Relaxed structures: NbNi2Al5

In NbNi2Al5, one Ni atom in 8 was replaced by Fe or Co. All runs used one cell of 32 atoms, in which the atoms and the lattice relaxed.

NbNi2Al5 (C2/m), relaxed in r2SCAN (our DFT code):
{"group": "C2/m", "cell": {"a": 5.584, "b": 5.582, "c": 7.613, "beta": 111.5}, "sites": [["Al", "2b", 0, 0.5, 0], ["Al", "8j", 0.1032, 0.2501, 0.7063], ["Nb", "2a", 0, 0, 0], ["Ni", "4i", 0.2419, 0, 0.4845]]}

NbNi2Al5 (C2/m), relaxed in PBEsol (our DFT code):
{"group": "C2/m", "cell": {"a": 5.573, "b": 5.571, "c": 7.61, "beta": 111.47}, "sites": [["Al", "2b", 0, 0.5, 0], ["Al", "8j", 0.1036, 0.2501, 0.7071], ["Nb", "2a", 0, 0, 0], ["Ni", "4i", 0.2422, 0, 0.485]]}

NbNi2Al5 (C2/m), relaxed in BEEF-vdW (VASP):
{"group": "C2/m", "cell": {"a": 5.621, "b": 5.62, "c": 7.685, "beta": 111.44}, "sites": [["Al", "2b", 0, 0.5, 0], ["Al", "8j", 0.1044, 0.2501, 0.7087], ["Nb", "2a", 0, 0, 0], ["Ni", "4i", 0.2426, 0, 0.4857]]}

NbNi2Al5 (C2/m), relaxed in HSE06 (our DFT code):
{"group": "C2/m", "cell": {"a": 5.588, "b": 5.586, "c": 7.611, "beta": 111.53}, "sites": [["Al", "2b", 0, 0.5, 0], ["Al", "8j", 0.1024, 0.2501, 0.7048], ["Nb", "2a", 0, 0, 0], ["Ni", "4i", 0.2405, 0, 0.4819]]}

Fe substituting for Ni in NbNi2Al5 (C2/m), 1 in 8, relaxed in r2SCAN (our DFT code):
32
Lattice="1.9708 -1.9708 -7.1067 0.001 -7.8757 -0.0018 -7.8757 0.001 0.0018" pbc="T T T"
Nb -1.971 -5.912 -7.085
Nb -5.901 -1.966 -7.083
Nb -1.971 -1.967 -7.085
Al -5.906 -7.872 -5.023
Al -1.966 -7.885 -5.017
Al -3.94 -5.906 -5.023
Al 0.006 -5.905 -5.018
Al -5.908 -3.942 -5.017
Al -1.966 -3.932 -5.01
Al -3.928 -1.971 -5.015
Al -0.006 -1.972 -5.01
Ni -5.9 -5.912 -3.654
Ni -1.971 -5.914 -3.661
Ni -5.899 -1.965 -3.659
Fe -1.97 -1.968 -3.673
Ni -3.929 -7.883 -3.457
Ni -0.007 -7.882 -3.451
Ni -3.931 -3.929 -3.449
Ni -0.009 -3.929 -3.446
Al -5.903 -7.876 -2.082
Al -1.97 -7.911 -2.088
Al -3.936 -5.909 -2.082
Al 0.001 -5.909 -2.087
Al -5.904 -3.937 -2.085
Al -1.97 -3.902 -2.09
Al -3.902 -1.966 -2.086
Al -0.035 -1.967 -2.09
Al -5.908 -5.904 -0.027
Al -1.966 -5.904 -0.02
Nb -7.871 -3.941 -0.001
Al -5.909 -1.971 -0.018
Al -1.965 -1.972 -0.003

Fe substituting for Ni in NbNi2Al5 (C2/m), 1 in 8, relaxed in PBEsol (our DFT code):
32
Lattice="1.9662 -1.9662 -7.1101 0.0004 -7.8573 -0.002 -7.8573 0.0004 0.002" pbc="T T T"
Nb -1.967 -5.9 -7.087
Al 0.005 -3.934 -7.107
Nb -5.886 -1.961 -7.085
Nb -1.967 -1.961 -7.088
Al -5.893 -7.854 -5.032
Al -1.961 -7.867 -5.025
Al -3.931 -5.892 -5.032
Al 0.005 -5.892 -5.028
Al -5.894 -3.933 -5.026
Al -1.961 -3.923 -5.019
Al -3.919 -1.967 -5.023
Al -0.006 -1.967 -5.019
Ni -5.887 -5.898 -3.651
Ni -1.967 -5.9 -3.659
Ni -5.886 -1.961 -3.657
Fe -1.965 -1.964 -3.679
Ni -3.924 -7.862 -3.462
Ni -0.005 -7.861 -3.456
Ni -3.925 -3.923 -3.454
Ni -0.005 -3.923 -3.45
Al -5.889 -7.86 -2.076
Al -1.966 -7.894 -2.085
Al -3.926 -5.896 -2.076
Al -0.001 -5.895 -2.08
Al -5.891 -3.927 -2.078
Al -1.966 -3.893 -2.088
Al -3.892 -1.962 -2.083
Al -0.036 -1.963 -2.088
Al -5.895 -5.891 -0.024
Al -1.961 -5.89 -0.02
Nb -7.851 -3.934 -0.001
Al -5.896 -1.967 -0.018

Fe substituting for Ni in NbNi2Al5 (C2/m), 1 in 8, relaxed in BEEF-vdW (VASP):
32
Lattice="1.9835 -1.9835 -7.1791 0 -7.9266 -0.002 -7.9266 0 0.002" pbc="T T T"
Nb -1.984 -5.951 -7.156
Al 0.005 -3.968 -7.173
Nb -5.938 -1.979 -7.154
Nb -1.984 -1.979 -7.156
Al -5.945 -7.923 -5.093
Al -1.979 -7.935 -5.085
Al -3.967 -5.945 -5.093
Al 0.006 -5.944 -5.089
Al -5.946 -3.969 -5.087
Al -1.979 -3.958 -5.079
Al -3.955 -1.984 -5.083
Al -0.005 -1.984 -5.079
Ni -5.939 -5.951 -3.681
Ni -1.984 -5.952 -3.689
Ni -5.938 -1.979 -3.687
Fe -1.982 -1.981 -3.716
Ni -3.96 -7.93 -3.5
Ni -0.004 -7.929 -3.494
Ni -3.961 -3.959 -3.492
Ni -0.005 -3.959 -3.487
Al -1.984 -7.966 -2.095
Al -5.941 -7.929 -2.083
Al -3.961 -5.948 -2.083
Al -0.001 -5.948 -2.087
Al -5.942 -3.962 -2.085
Al -1.984 -3.925 -2.097
Al -3.924 -1.979 -2.093
Al -0.039 -1.98 -2.097
Al -5.947 -5.943 -0.026
Al -1.979 -5.942 -0.021
Nb -7.921 -3.969 -0.002
Al -5.948 -1.984 -0.019

Fe substituting for Ni in NbNi2Al5 (C2/m), 1 in 8, relaxed in HSE06 (our DFT code):
32
Lattice="1.9716 -1.9716 -7.1012 0.0008 -7.876 -0.0027 -7.876 0.0008 0.0027" pbc="T T T"
Nb -1.969 -5.911 -7.078
Al 0.008 -3.945 -7.087
Nb -5.903 -1.968 -7.076
Nb -1.967 -1.97 -7.077
Al -5.905 -7.872 -5.014
Al -1.966 -7.889 -5.006
Al -3.941 -5.908 -5.014
Al 0.008 -5.907 -5.005
Al -5.906 -3.944 -5.002
Al -1.966 -3.929 -4.995
Al -3.924 -1.971 -5.003
Al -0.009 -1.971 -4.995
Ni -5.896 -5.917 -3.67
Ni -1.972 -5.917 -3.677
Ni -5.897 -1.965 -3.674
Fe -1.971 -1.967 -3.679
Ni -3.919 -7.894 -3.44
Ni -0.02 -7.893 -3.435
Ni -3.92 -3.917 -3.432
Ni -0.02 -3.918 -3.428
Al -5.904 -7.873 -2.093
Al -1.97 -7.922 -2.091
Al -3.94 -5.909 -2.093
Al 0.005 -5.909 -2.099
Al -5.904 -3.941 -2.096
Al -1.97 -3.892 -2.093
Al -3.892 -1.967 -2.088
Al -0.046 -1.967 -2.093
Al -5.909 -5.903 -0.039
Al -1.965 -5.903 -0.021
Nb -7.873 -3.94 -0.002
Al -5.91 -1.972 -0.019

Co substituting for Ni in NbNi2Al5 (C2/m), 1 in 8, relaxed in r2SCAN (our DFT code):
32
Lattice="1.9704 -1.9704 -7.0947 0.0018 -7.88 0.0001 -7.88 0.0018 -0.0001" pbc="T T T"
Nb -1.971 -5.911 -7.084
Al 0.003 -3.942 -7.082
Nb -5.908 -1.966 -7.084
Nb -1.971 -1.968 -7.084
Al -5.909 -7.877 -5.014
Al -1.966 -7.886 -5.01
Al -3.94 -5.909 -5.014
Al 0.002 -5.911 -5.009
Al -5.908 -3.94 -5.009
Al -1.969 -3.933 -5.005
Al -3.933 -1.971 -5.01
Al -0.006 -1.97 -5.005
Ni -5.906 -5.912 -3.653
Ni -1.972 -5.913 -3.656
Ni -5.906 -1.965 -3.656
Co -1.972 -1.967 -3.672
Ni -3.928 -7.89 -3.445
Ni -0.008 -7.89 -3.44
Ni -3.929 -3.929 -3.44
Ni -0.01 -3.929 -3.437
Al -5.907 -7.879 -2.083
Al -1.969 -7.901 -2.082
Al -3.938 -5.911 -2.083
Al 0 -5.911 -2.085
Al -5.908 -3.937 -2.085
Al -1.97 -3.917 -2.084
Al -3.918 -1.968 -2.082
Al -0.022 -1.969 -2.084
Al -5.91 -5.907 -0.02
Al -1.966 -5.907 -0.01
Nb -7.876 -3.941 -0.001
Al -5.912 -1.971 -0.011

Co substituting for Ni in NbNi2Al5 (C2/m), 1 in 8, relaxed in PBEsol (our DFT code):
32
Lattice="1.9661 -1.9661 -7.096 0.0016 -7.8625 -0.0001 -7.8625 0.0016 0.0001" pbc="T T T"
Nb -1.966 -5.898 -7.085
Al 0.003 -3.933 -7.084
Nb -5.895 -1.963 -7.085
Nb -1.966 -1.964 -7.086
Al -5.896 -7.86 -5.021
Al -1.962 -7.869 -5.016
Al -3.931 -5.896 -5.021
Al 0.002 -5.898 -5.017
Al -5.895 -3.931 -5.017
Al -1.965 -3.924 -5.012
Al -3.924 -1.966 -5.016
Al -0.006 -1.965 -5.012
Ni -1.967 -5.899 -3.653
Ni -5.894 -1.962 -3.653
Co -1.967 -1.963 -3.674
Ni -5.893 -5.898 -3.649
Ni -3.923 -7.869 -3.449
Ni -0.005 -7.869 -3.444
Ni -3.924 -3.924 -3.443
Ni -0.007 -3.924 -3.441
Al -5.894 -7.863 -2.075
Al -1.965 -7.885 -2.078
Al -3.928 -5.898 -2.075
Al -0.001 -5.898 -2.077
Al -5.895 -3.928 -2.077
Al -1.966 -3.907 -2.08
Al -3.908 -1.964 -2.078
Al -0.023 -1.964 -2.08
Al -5.897 -5.894 -0.015
Al -1.963 -5.895 -0.01
Nb -7.86 -3.932 -0.002
Al -5.898 -1.966 -0.01

Co substituting for Ni in NbNi2Al5 (C2/m), 1 in 8, relaxed in BEEF-vdW (VASP):
32
Lattice="1.9835 -1.9835 -7.1653 0.0013 -7.9324 -0.0001 -7.9324 0.0013 0.0001" pbc="T T T"
Nb -1.983 -5.95 -7.154
Al 0.003 -3.968 -7.152
Nb -5.948 -1.981 -7.154
Nb -1.984 -1.982 -7.154
Al -5.949 -7.929 -5.082
Al -1.98 -7.938 -5.076
Al 0.003 -5.95 -5.077
Al -3.967 -5.948 -5.082
Al -5.948 -3.967 -5.077
Al -1.983 -3.96 -5.071
Al -3.96 -1.984 -5.076
Al -0.005 -1.983 -5.071
Ni -5.945 -5.951 -3.679
Ni -1.985 -5.952 -3.683
Ni -5.946 -1.979 -3.683
Co -1.985 -1.98 -3.71
Ni -3.959 -7.938 -3.488
Ni -0.005 -7.938 -3.482
Ni -3.96 -3.96 -3.481
Ni -0.006 -3.96 -3.478
Al -1.984 -7.957 -2.089
Al -5.946 -7.933 -2.083
Al -3.963 -5.951 -2.083
Al -0.001 -5.951 -2.086
Al -5.947 -3.963 -2.085
Al -1.984 -3.941 -2.091
Al -3.941 -1.981 -2.089
Al -0.025 -1.982 -2.091
Al -5.95 -5.947 -0.015
Al -1.98 -5.947 -0.011
Nb -7.93 -3.967 -0.002
Al -5.951 -1.984 -0.011

Co substituting for Ni in NbNi2Al5 (C2/m), 1 in 8, relaxed in HSE06 (our DFT code):
32
Lattice="1.9711 -1.9711 -7.092 0.0033 -7.881 -0.0001 -7.881 0.0033 0.0001" pbc="T T T"
Nb -1.968 -5.909 -7.079
Al 0.005 -3.944 -7.067
Nb -5.91 -1.967 -7.079
Nb -1.97 -1.969 -7.079
Al -5.908 -7.876 -5.004
Al -1.965 -7.889 -5
Al -3.94 -5.909 -5.004
Al 0.004 -5.913 -4.994
Al -5.907 -3.94 -4.994
Al -1.97 -3.931 -4.99
Al -3.93 -1.971 -5
Al -0.008 -1.968 -4.99
Ni -5.903 -5.913 -3.669
Ni -1.975 -5.916 -3.674
Ni -5.904 -1.961 -3.674
Co -1.974 -1.964 -3.686
Ni -3.914 -7.902 -3.429
Ni -0.018 -7.903 -3.421
Ni -3.917 -3.917 -3.421
Ni -0.021 -3.917 -3.419
Al -5.906 -7.878 -2.096
Al -1.968 -7.904 -2.086
Al -3.939 -5.911 -2.096
Al 0.002 -5.912 -2.099
Al -5.908 -3.938 -2.099
Al -1.97 -3.915 -2.089
Al -3.916 -1.968 -2.086
Al -0.023 -1.969 -2.089
Al -5.91 -5.906 -0.032
Al -1.964 -5.906 -0.013
Nb -7.878 -3.939 -0.001
Al -5.914 -1.971 -0.013
